Relaxed structures: CdHgZn3Te5

In CdHgZn3Te5, one Te atom in 20 (site 1 of 5) was replaced by As or Br. All runs used one cell of 40 atoms, in which the atoms and the lattice relaxed.

CdHgZn3Te5 (R3m), relaxed in r2SCAN+rVV10:
{"group": "R3m", "cell": {"a": 4.412, "c": 54.532}, "sites": [["Cd", "3a", 0, 0, 0.0983], ["Hg", "3a", 0, 0, 0.5036], ["Te", "3a", 0, 0, 0.1495], ["Te", "3a", 0, 0, 0.3482], ["Te", "3a", 0, 0, 0.5549], ["Te", "3a", 0, 0, 0.7447], ["Te", "3a", 0, 0, 0.9514], ["Zn", "3a", 0, 0, 0.2999], ["Zn", "3a", 0, 0, 0.6965], ["Zn", "3a", 0, 0, 0.903]]}

As substituting for Te (site 1 of 5) in CdHgZn3Te5 (R3m), 1 in 20, relaxed in r2SCAN:
{"group": "R3m", "cell": {"a": 8.815, "c": 54.864}, "sites": [["As", "3a", 0, 0, 0.0487], ["Cd", "3a", 0, 0, 0.9017], ["Cd", "9b", 0.0012, 0.5006, 0.9019], ["Hg", "3a", 0, 0, 0.4955], ["Hg", "9b", 0.1668, 0.3337, 0.8283], ["Te", "3a", 0, 0, 0.2563], ["Te", "3a", 0, 0, 0.4448], ["Te", "3a", 0, 0, 0.6523], ["Te", "3a", 0, 0, 0.8503], ["Te", "9b", 0.0007, 0.5004, 0.8506], ["Te", "9b", 0.0012, 0.5006, 0.6528], ["Te", "9b", 0.0028, 0.5014, 0.0482], ["Te", "9b", 0.1668, 0.3335, 0.589], ["Te", "9b", 0.1681, 0.3362, 0.7778], ["Zn", "3a", 0, 0, 0.0924], ["Zn", "3a", 0, 0, 0.305], ["Zn", "3a", 0, 0, 0.7012], ["Zn", "9b", 0.0283, 0.5142, 0.7018], ["Zn", "9b", 0.1673, 0.3345, 0.6375], ["Zn", "9b", 0.1679, 0.3357, 0.4294]]}

As substituting for Te (site 1 of 5) in CdHgZn3Te5 (R3m), 1 in 20, relaxed in PBEsol:
{"group": "R3m", "cell": {"a": 8.742, "c": 54.345}, "sites": [["As", "3a", 0, 0, 0.9514], ["Cd", "3a", 0, 0, 0.0984], ["Cd", "9b", 0.1672, 0.3344, 0.4315], ["Hg", "3a", 0, 0, 0.5044], ["Hg", "9b", 0.0002, 0.5001, 0.5048], ["Te", "3a", 0, 0, 0.1497], ["Te", "3a", 0, 0, 0.3477], ["Te", "3a", 0, 0, 0.5552], ["Te", "3a", 0, 0, 0.7439], ["Te", "9b", 0.0001, 0.5001, 0.7445], ["Te", "9b", 0.0031, 0.5016, 0.5555], ["Te", "9b", 0.167, 0.334, 0.4827], ["Te", "9b", 0.1672, 0.3343, 0.6806], ["Te", "9b", 0.1683, 0.3367, 0.2852], ["Zn", "3a", 0, 0, 0.2988], ["Zn", "3a", 0, 0, 0.6951], ["Zn", "3a", 0, 0, 0.9074], ["Zn", "9b", 0.0012, 0.5006, 0.6959], ["Zn", "9b", 0.0023, 0.5012, 0.9038], ["Zn", "9b", 0.1802, 0.3604, 0.6315]]}

As substituting for Te (site 1 of 5) in CdHgZn3Te5 (R3m), 1 in 20, relaxed in r2SCAN+rVV10:
{"group": "R3m", "cell": {"a": 8.756, "c": 54.595}, "sites": [["As", "3a", 0, 0, 0.0487], ["Cd", "3a", 0, 0, 0.9015], ["Cd", "9b", 0.0013, 0.5006, 0.9019], ["Hg", "3a", 0, 0, 0.4954], ["Hg", "9b", 0.1668, 0.3337, 0.8282], ["Te", "3a", 0, 0, 0.2564], ["Te", "3a", 0, 0, 0.4448], ["Te", "3a", 0, 0, 0.6524], ["Te", "3a", 0, 0, 0.8503], ["Te", "9b", 0.0008, 0.5004, 0.8507], ["Te", "9b", 0.0012, 0.5006, 0.6529], ["Te", "9b", 0.0032, 0.5016, 0.0482], ["Te", "9b", 0.1668, 0.3335, 0.5891], ["Te", "9b", 0.1682, 0.3365, 0.7778], ["Zn", "3a", 0, 0, 0.0924], ["Zn", "3a", 0, 0, 0.3051], ["Zn", "3a", 0, 0, 0.7012], ["Zn", "9b", 0.0279, 0.5139, 0.7018], ["Zn", "9b", 0.1673, 0.3345, 0.6375], ["Zn", "9b", 0.1678, 0.3356, 0.4294]]}

Br substituting for Te (site 1 of 5) in CdHgZn3Te5 (R3m), 1 in 20, relaxed in r2SCAN:
{"group": "R3m", "cell": {"a": 8.94, "c": 54.63}, "sites": [["Br", "3a", 0, 0, 0.0483], ["Cd", "3a", 0, 0, 0.9013], ["Cd", "9b", 0.001, 0.5005, 0.902], ["Hg", "3a", 0, 0, 0.4978], ["Hg", "9b", 0.167, 0.3341, 0.8299], ["Te", "3a", 0, 0, 0.2556], ["Te", "3a", 0, 0, 0.4456], ["Te", "3a", 0, 0, 0.6511], ["Te", "3a", 0, 0, 0.8497], ["Te", "9b", 0.0003, 0.5001, 0.4445], ["Te", "9b", 0.0021, 0.501, 0.8504], ["Te", "9b", 0.0025, 0.5012, 0.6516], ["Te", "9b", 0.167, 0.3341, 0.5883], ["Te", "9b", 0.168, 0.3359, 0.3822], ["Zn", "3a", 0, 0, 0.0994], ["Zn", "3a", 0, 0, 0.3039], ["Zn", "3a", 0, 0, 0.6993], ["Zn", "9b", 0.0011, 0.5005, 0.3032], ["Zn", "9b", 0.0031, 0.5015, 0.0978], ["Zn", "9b", 0.1768, 0.3537, 0.0328]]}

Br substituting for Te (site 1 of 5) in CdHgZn3Te5 (R3m), 1 in 20, relaxed in PBEsol:
{"group": "R3m", "cell": {"a": 8.864, "c": 54.062}, "sites": [["Br", "3a", 0, 0, 0.9518], ["Cd", "3a", 0, 0, 0.0988], ["Cd", "9b", 0.1673, 0.3346, 0.4313], ["Hg", "3a", 0, 0, 0.5022], ["Hg", "9b", 0.0012, 0.5006, 0.5034], ["Te", "3a", 0, 0, 0.1504], ["Te", "3a", 0, 0, 0.349], ["Te", "3a", 0, 0, 0.5543], ["Te", "3a", 0, 0, 0.7444], ["Te", "9b", 0.0009, 0.5004, 0.7452], ["Te", "9b", 0.0028, 0.5014, 0.9511], ["Te", "9b", 0.1669, 0.3337, 0.8888], ["Te", "9b", 0.1676, 0.3352, 0.4829], ["Te", "9b", 0.168, 0.3361, 0.6818], ["Zn", "3a", 0, 0, 0.3007], ["Zn", "3a", 0, 0, 0.6959], ["Zn", "3a", 0, 0, 0.901], ["Zn", "9b", 0.0181, 0.509, 0.3005], ["Zn", "9b", 0.1672, 0.3344, 0.0301], ["Zn", "9b", 0.1681, 0.3361, 0.2354]]}

Br substituting for Te (site 1 of 5) in CdHgZn3Te5 (R3m), 1 in 20, relaxed in r2SCAN+rVV10:
{"group": "R3m", "cell": {"a": 8.88, "c": 54.301}, "sites": [["Br", "3a", 0, 0, 0.9518], ["Cd", "3a", 0, 0, 0.0989], ["Cd", "9b", 0.1674, 0.3348, 0.4314], ["Hg", "3a", 0, 0, 0.5022], ["Hg", "9b", 0.001, 0.5005, 0.5037], ["Te", "3a", 0, 0, 0.1504], ["Te", "3a", 0, 0, 0.3489], ["Te", "3a", 0, 0, 0.5544], ["Te", "3a", 0, 0, 0.7442], ["Te", "9b", 0.0009, 0.5005, 0.745], ["Te", "9b", 0.0026, 0.5013, 0.9511], ["Te", "9b", 0.1668, 0.3336, 0.889], ["Te", "9b", 0.1679, 0.3358, 0.4829], ["Te", "9b", 0.1681, 0.3361, 0.6816], ["Zn", "3a", 0, 0, 0.3006], ["Zn", "3a", 0, 0, 0.6958], ["Zn", "3a", 0, 0, 0.9008], ["Zn", "9b", 0.0181, 0.509, 0.3004], ["Zn", "9b", 0.1672, 0.3343, 0.0301], ["Zn", "9b", 0.1683, 0.3365, 0.2355]]}
